Relaxed structures: ScTi15In4C8P4

A second Sc atom was put on Ti sites at different distances from the first, in Sc-doped Ti4InC2P. All runs used one cell of 32 atoms, in which the atoms and the lattice relaxed.

ScTi15In4C8P4 (P3m1), relaxed in r2SCAN:
{"group": "P3m1", "cell": {"a": 6.344, "c": 12.871}, "sites": [["C", "1c", "2/3", "1/3", 0.2737], ["C", "1c", "2/3", "1/3", 0.7257], ["C", "3d", 0.1667, 0.3333, 0.7261], ["C", "3d", 0.1707, 0.3414, 0.2767], ["In", "1b", "1/3", "2/3", 0.001], ["In", "3d", 0.3402, 0.1701, 0.9962], ["P", "1a", 0, 0, 0.5004], ["P", "3d", 0.501, 0.002, 0.5009], ["Sc", "1a", 0, 0, 0.1805], ["Ti", "1a", 0, 0, 0.8104], ["Ti", "1b", "1/3", "2/3", 0.3699], ["Ti", "1b", "1/3", "2/3", 0.6337], ["Ti", "3d", 0.0001, 0.5001, 0.8098], ["Ti", "3d", 0.0022, 0.5011, 0.191], ["Ti", "3d", 0.3328, 0.1664, 0.367], ["Ti", "3d", 0.333, 0.1665, 0.6339]]}

ScTi15In4C8P4 (P3m1), relaxed in PBEsol:
{"group": "P3m1", "cell": {"a": 6.272, "c": 12.819}, "sites": [["C", "1c", "2/3", "1/3", 0.2732], ["C", "1c", "2/3", "1/3", 0.7263], ["C", "3d", 0.1667, 0.3334, 0.7266], ["C", "3d", 0.1705, 0.3409, 0.2761], ["In", "1b", "1/3", "2/3", 0.0011], ["In", "3d", 0.3397, 0.1699, 0.9962], ["P", "1a", 0, 0, 0.5005], ["P", "3d", 0.5012, 0.0025, 0.5008], ["Sc", "1a", 0, 0, 0.18], ["Ti", "1a", 0, 0, 0.811], ["Ti", "1b", "1/3", "2/3", 0.3691], ["Ti", "1b", "1/3", "2/3", 0.6346], ["Ti", "3d", 0.0003, 0.5002, 0.8105], ["Ti", "3d", 0.0021, 0.501, 0.1902], ["Ti", "3d", 0.3328, 0.1664, 0.3661], ["Ti", "3d", 0.3329, 0.1665, 0.6349]]}

ScTi7In2C4P2 (Cm), close pair, relaxed in r2SCAN:
{"group": "Cm", "cell": {"a": 11.034, "b": 6.377, "c": 12.915, "beta": 90.03}, "sites": [["C", "2a", 0.1629, 0.5, 0.2755], ["C", "2a", 0.1665, 0, 0.7263], ["C", "2a", 0.1666, 0.5, 0.7281], ["C", "2a", 0.1701, 0, 0.2701], ["C", "4b", 0.4167, 0.2503, 0.7267], ["C", "4b", 0.417, 0.2376, 0.2732], ["In", "2a", 0.0009, 0.5, 0.9997], ["In", "2a", 0.0037, 0, 0.9962], ["In", "4b", 0.2484, 0.2451, 0.9953], ["P", "2a", 0.3277, 0.5, 0.5046], ["P", "2a", 0.3322, 0, 0.4996], ["P", "4b", 0.0862, 0.2566, 0.5051], ["Sc", "2a", 0.3339, 0.5, 0.1798], ["Sc", "2a", 0.4994, 0.5, 0.3717], ["Ti", "2a", 0.0002, 0.5, 0.6353], ["Ti", "2a", 0.3334, 0, 0.8101], ["Ti", "2a", 0.3339, 0.5, 0.8108], ["Ti", "2a", 0.3347, 0, 0.1877], ["Ti", "2a", 0.4996, 0, 0.3683], ["Ti", "2a", 0.4998, 0.5, 0.633], ["Ti", "4b", 0.0827, 0.2516, 0.19], ["Ti", "4b", 0.0831, 0.2493, 0.8102], ["Ti", "4b", 0.2499, 0.2506, 0.6355], ["Ti", "4b", 0.2499, 0.2498, 0.3655]]}

ScTi7In2C4P2 (Cm), close pair, relaxed in PBEsol:
{"group": "Cm", "cell": {"a": 10.894, "b": 6.297, "c": 12.887, "beta": 90.03}, "sites": [["C", "2a", 0.1631, 0.5, 0.2746], ["C", "2a", 0.1663, 0, 0.7271], ["C", "2a", 0.1666, 0.5, 0.7288], ["C", "2a", 0.1697, 0, 0.2694], ["C", "4b", 0.4169, 0.2506, 0.7274], ["C", "4b", 0.4169, 0.2383, 0.2725], ["In", "2a", 0.0008, 0.5, 0.9998], ["In", "2a", 0.0035, 0, 0.9962], ["In", "4b", 0.2486, 0.2455, 0.9953], ["P", "2a", 0.3264, 0.5, 0.5045], ["P", "2a", 0.332, 0, 0.4993], ["P", "4b", 0.0869, 0.2584, 0.5048], ["Sc", "2a", 0.3338, 0.5, 0.1791], ["Sc", "2a", 0.4994, 0.5, 0.3707], ["Ti", "2a", 0.3335, 0, 0.8111], ["Ti", "2a", 0.3339, 0.5, 0.8116], ["Ti", "2a", 0.3345, 0, 0.1867], ["Ti", "2a", 0.4996, 0, 0.3667], ["Ti", "2a", 0.4998, 0.5, 0.6346], ["Ti", "2a", 0.5, 0, 0.6371], ["Ti", "4b", 0.0827, 0.2514, 0.1891], ["Ti", "4b", 0.0831, 0.2495, 0.8111], ["Ti", "4b", 0.25, 0.2498, 0.3638], ["Ti", "4b", 0.25, 0.2504, 0.6374]]}

ScTi7In2C4P2 (P3m1), middle pair, relaxed in r2SCAN:
{"group": "P3m1", "cell": {"a": 6.371, "c": 12.923}, "sites": [["C", "1c", "2/3", "1/3", 0.2724], ["C", "1c", "2/3", "1/3", 0.7276], ["C", "3d", 0.1668, 0.3336, 0.7267], ["C", "3d", 0.167, 0.3341, 0.2733], ["In", "1b", "1/3", "2/3", 0.0007], ["In", "3d", 0.3414, 0.1707, 0.9952], ["P", "1a", 0, 0, 0.4989], ["P", "3d", 0.5065, 0.0129, 0.5052], ["Sc", "1a", 0, 0, 0.1769], ["Sc", "1b", "1/3", "2/3", 0.3753], ["Ti", "1a", 0, 0, 0.8107], ["Ti", "1b", "1/3", "2/3", 0.633], ["Ti", "3d", 0.001, 0.5005, 0.8101], ["Ti", "3d", 0.0034, 0.5017, 0.1904], ["Ti", "3d", 0.3318, 0.1659, 0.3651], ["Ti", "3d", 0.3333, 0.1666, 0.6354]]}

ScTi7In2C4P2 (P3m1), middle pair, relaxed in PBEsol:
{"group": "P3m1", "cell": {"a": 6.29, "c": 12.9}, "sites": [["C", "1c", "2/3", "1/3", 0.2715], ["C", "1c", "2/3", "1/3", 0.7285], ["C", "3d", 0.1671, 0.3342, 0.2725], ["C", "3d", 0.1671, 0.3343, 0.7274], ["In", "1b", "1/3", "2/3", 0.0009], ["In", "3d", 0.3406, 0.1703, 0.9951], ["P", "1a", 0, 0, 0.4987], ["P", "3d", 0.5086, 0.0173, 0.5048], ["Sc", "1a", 0, 0, 0.1762], ["Sc", "1b", "1/3", "2/3", 0.3744], ["Ti", "1a", 0, 0, 0.8116], ["Ti", "1b", "1/3", "2/3", 0.6346], ["Ti", "3d", 0.0012, 0.5006, 0.8111], ["Ti", "3d", 0.0035, 0.5018, 0.1893], ["Ti", "3d", 0.3322, 0.1661, 0.3632], ["Ti", "3d", 0.3329, 0.1665, 0.6376]]}

ScTi7In2C4P2 (Aem2), far pair, relaxed in r2SCAN:
{"group": "Aem2", "cell": {"a": 12.92, "b": 6.372, "c": 11.04}, "sites": [["C", "4c", 0.2746, 0.25, 0.4168], ["C", "4c", 0.278, 0.25, 0.9128], ["C", "8d", 0.2776, 0.0062, 0.6689], ["In", "4a", 0, 0, 0.4948], ["In", "4c", 0.0051, 0.25, 0.7525], ["P", "4b", 0.5, 0, 0.3345], ["P", "4c", 0.4995, 0.25, 0.0826], ["Sc", "4c", 0.1822, 0.25, 0.0838], ["Ti", "4c", 0.1923, 0.25, 0.5844], ["Ti", "4c", 0.3676, 0.25, 0.2499], ["Ti", "4c", 0.3704, 0.25, 0.75], ["Ti", "8d", 0.1928, 0.0019, 0.833], ["Ti", "8d", 0.3675, 0.0002, 0.0004]]}

ScTi7In2C4P2 (Aem2), far pair, relaxed in PBEsol:
{"group": "Aem2", "cell": {"a": 12.88, "b": 6.296, "c": 10.912}, "sites": [["C", "4c", 0.2742, 0.25, 0.4168], ["C", "4c", 0.2774, 0.25, 0.913], ["C", "8d", 0.277, 0.0057, 0.6688], ["In", "4a", 0, 0, 0.4951], ["In", "4c", 0.0054, 0.25, 0.7522], ["P", "4b", 0.5, 0, 0.3347], ["P", "4c", 0.4997, 0.25, 0.0824], ["Sc", "4c", 0.1818, 0.25, 0.0839], ["Ti", "4c", 0.1917, 0.25, 0.5844], ["Ti", "4c", 0.3667, 0.25, 0.2499], ["Ti", "4c", 0.3695, 0.25, 0.75], ["Ti", "8d", 0.1921, 0.0017, 0.833], ["Ti", "8d", 0.3665, 0.0001, 0.0004]]}
